Crystal record: YLuZr2Co2Ni2Al2 (Pmm2)

YLuZr2Co2Ni2Al2 was derived from YZrCo2Al (Imm2) by making a 1 + 1 superlattice of Co and Ni (001) planes (on the ordered crystal's own axes), then replacing 50% of the Y by Lu in an ordered pattern.

The geometry is from r2SCAN (VASP, 500 eV cutoff) under symmetry constraints. Single-point runs followed with BEEF-vdW (VASP). Values from PBEsol (VASP) and the machine-learned potential MACE-MPA-0 follow a separate relaxation.

Computing times, on virtual CPUs of a shared AMD EPYC server
Method | k-points | One run
r2SCAN (VASP) | 8×6×4 | not given
r2SCAN (GPAW) | 8×6×4 | 11 min on 8 CPUs
PBEsol (VASP) | 8×6×4 | not given
BEEF-vdW (VASP) | 8×6×4 | not given
MACE-MPA-0 | n/a | under 1 s on 1 CPU
One run is the wall time to compute the 10-atom cell from scratch, at fixed geometry with those k-points, plus any analysis of its bands, orbitals and charges, which differs between methods.

The properties listed below are for a state with no moment on Co or Ni. BEEF-vdW is a GGA with nonlocal correlation for dispersion forces, fitted with surface chemistry in mind. The density of states is a broadened average over interpolated bands, and can be 20% or more from the value at the Fermi level itself.

The crystal is orthorhombic (Pmm2). Its primitive cell in fractional coordinates:
a, b, c = 4.095, 5.273, 7.823 Å; α, β, γ = 90°, 90°, 90°
Al 0.5 0 0.2967
Al 0 0.5 0.7977
Ni 0 0.7328 0.2897
Ni 0 0.2672 0.2897
Co 0.5 0.2235 0.7972
Co 0.5 0.7765 0.7972
Lu 0 0 0.9986
Y 0.5 0.5 0.4996
Zr 0.5 0.5 0.0797
Zr 0 0 0.5991

At 0 K, MACE-MPA-0 finds no imaginary vibration in a supercell of 40 atoms.

Property | r2SCAN | PBEsol | MACE-MPA-0 | BEEF-vdW
Formation energy (eV/atom) | −0.429 | −0.476 | −0.484 | n/a
Volume per atom (Å³) | 16.89 | 16.51 | 17.14 | n/a
Bulk modulus (GPa) | n/a | n/a | 106 | n/a
Density of states within 0.4 eV of E_F (states/eV per atom) | 0.86 | 0.92 | n/a | 0.93

It has no band gap in r2SCAN.